CdCoC2O6 (R-3)

CdCoC2O6 was built from MnCO3 (R-3c) by replacing Mn by Cd, then replacing 50% of the Cd by Co in an ordered pattern.

How was it computed?
We optimised the atoms and lattice with plane-wave r2SCAN in VASP, keeping the symmetry. We then ran mBJ (VASP) on the result. For comparison we relaxed it with PBE (VASP).

Computing times, on virtual CPUs of a shared server
Method | k-points | One run
r2SCAN (VASP) | 7×7×7 | not given
r2SCAN (GPAW) | 7×7×7 | 14 min on 8 CPUs
PBE (VASP) | 7×7×7 | not given
mBJ (VASP) | 7×7×7 | not given
One run is the wall time to compute the 10-atom cell from scratch, at fixed geometry with those k-points, plus any analysis of its bands, orbitals and charges, which differs between methods.

The formation energy's elemental references include diamond-cubic C. Bulk CdCoC2O6 was computed with parallel spins. At its relaxed geometry under PBE, one antiparallel start ends within 15 meV per magnetic atom, so the true order is left open.

Where are the atoms?
The crystal is trigonal, R-3 (No. 148, hexagonal axes), with a = 4.806 Å, c = 15.532 Å. Its sites are C 6c (0, 0, 0.2560); O 18f (0.3873, 0.0770, 0.0780); Co 3a (0, 0, 0); Cd 3b (0, 0, 1/2). Cd has 6 O at 2.31 Å; Co has 6 O at 2.09 Å; C has 3 O at 1.29 Å.

What does the calculation predict?
Property | Method and value
Band gap (eV) | r2SCAN gives 1.55, mBJ gives 4.85, PBE gives 0.52
Formation energy (eV/atom) | r2SCAN gives −1.474, PBE gives −1.249
Spin moment per atom (μB) | r2SCAN gives 0.30, mBJ gives 0.30, PBE gives 0.30
Volume per atom (Å³) | r2SCAN gives 10.36, PBE gives 10.75
Harmonic-mean electron mass (m_e) | r2SCAN gives 2.660

In r2SCAN the valence edge is mainly Co d; the conduction edge is mainly Co d.

What is known of its stability?
At 0 K, the machine-learned potential PET-OMat-S finds no imaginary vibration in a supercell of 80 atoms.